Relaxed structures: HfSe2

In strained HfSe2, one Se atom in 18 was replaced by P, As or Br. All runs used one cell of 27 atoms, in which the atoms and the lattice normal to the strained plane relaxed.

HfSe2 (P-3m1), under -0.5% of biaxial strain in the (0001) plane, relaxed in PBE+D3(BJ) (VASP):
{"group": "P-3m1", "cell": {"a": 3.697, "c": 6.089}, "sites": [["Hf", "1a", 0, 0, 0], ["Se", "2d", "1/3", "2/3", 0.7386]]}

HfSe2 (P-3m1), under -0.5% of biaxial strain in the (0001) plane, relaxed in r2SCAN+rVV10 (VASP):
{"group": "P-3m1", "cell": {"a": 3.697, "c": 6.253}, "sites": [["Hf", "1a", 0, 0, 0], ["Se", "2d", "1/3", "2/3", 0.7476]]}

P substituting for Se in HfSe2 (P-3m1), under -0.5% of biaxial strain in the (0001) plane, 1 in 18, relaxed in PBE+D3(BJ) (VASP):
{"group": "R3m", "cell": {"a": 11.091, "c": 18.039}, "sites": [["Hf", "9b", 0.215, 0.1075, 0.7807], ["Hf", "9b", 0.222, 0.4439, 0.7779], ["Hf", "9b", 0.2222, 0.4444, 0.1099], ["P", "3a", 0, 0, 0.8613], ["Se", "3a", 0, 0, 0.1993], ["Se", "3a", 0, 0, 0.5317], ["Se", "9b", 0.1085, 0.5543, 0.0235], ["Se", "9b", 0.1098, 0.5549, 0.3563], ["Se", "9b", 0.1104, 0.2209, 0.0223], ["Se", "18c", 0.0004, 0.3346, 0.8659]]}

As substituting for Se in HfSe2 (P-3m1), under -0.5% of biaxial strain in the (0001) plane, 1 in 18, spin-polarized, relaxed in PBE+D3(BJ) (VASP):
{"group": "R3m", "cell": {"a": 11.091, "c": 18.104}, "sites": [["As", "3a", 0, 0, 0.8679], ["Hf", "9b", 0.218, 0.109, 0.7793], ["Hf", "9b", 0.222, 0.4441, 0.7779], ["Hf", "9b", 0.2221, 0.4443, 0.1101], ["Se", "3a", 0, 0, 0.199], ["Se", "3a", 0, 0, 0.5314], ["Se", "9b", 0.1095, 0.5547, 0.0233], ["Se", "9b", 0.1099, 0.555, 0.3564], ["Se", "9b", 0.1104, 0.2208, 0.0226], ["Se", "18c", 0.0002, 0.3344, 0.8655]]}

Br substituting for Se in HfSe2 (P-3m1), under -0.5% of biaxial strain in the (0001) plane, 1 in 18, relaxed in PBE+D3(BJ) (VASP):
{"group": "R3m", "cell": {"a": 11.091, "c": 18.365}, "sites": [["Br", "3a", 0, 0, 0.8658], ["Hf", "9b", 0.217, 0.4341, 0.4408], ["Hf", "9b", 0.2219, 0.1109, 0.111], ["Hf", "9b", 0.2219, 0.4439, 0.1132], ["Se", "3a", 0, 0, 0.1981], ["Se", "3a", 0, 0, 0.5326], ["Se", "9b", 0.1092, 0.2183, 0.3566], ["Se", "9b", 0.1099, 0.5549, 0.6914], ["Se", "9b", 0.1102, 0.2203, 0.6916], ["Se", "18c", 0.0021, 0.3348, 0.5316]]}

Br substituting for Se in HfSe2 (P-3m1), under -0.5% of biaxial strain in the (0001) plane, 1 in 18, relaxed in r2SCAN+rVV10 (VASP):
{"group": "R3m", "cell": {"a": 11.091, "c": 18.825}, "sites": [["Br", "3a", 0, 0, 0.8635], ["Hf", "9b", 0.2171, 0.4342, 0.4407], ["Hf", "9b", 0.2218, 0.1109, 0.1111], ["Hf", "9b", 0.2219, 0.4438, 0.1132], ["Se", "3a", 0, 0, 0.1953], ["Se", "3a", 0, 0, 0.5298], ["Se", "9b", 0.1093, 0.2187, 0.3594], ["Se", "9b", 0.1101, 0.555, 0.6942], ["Se", "9b", 0.1102, 0.2205, 0.6944], ["Se", "18c", 0.0023, 0.3349, 0.5287]]}
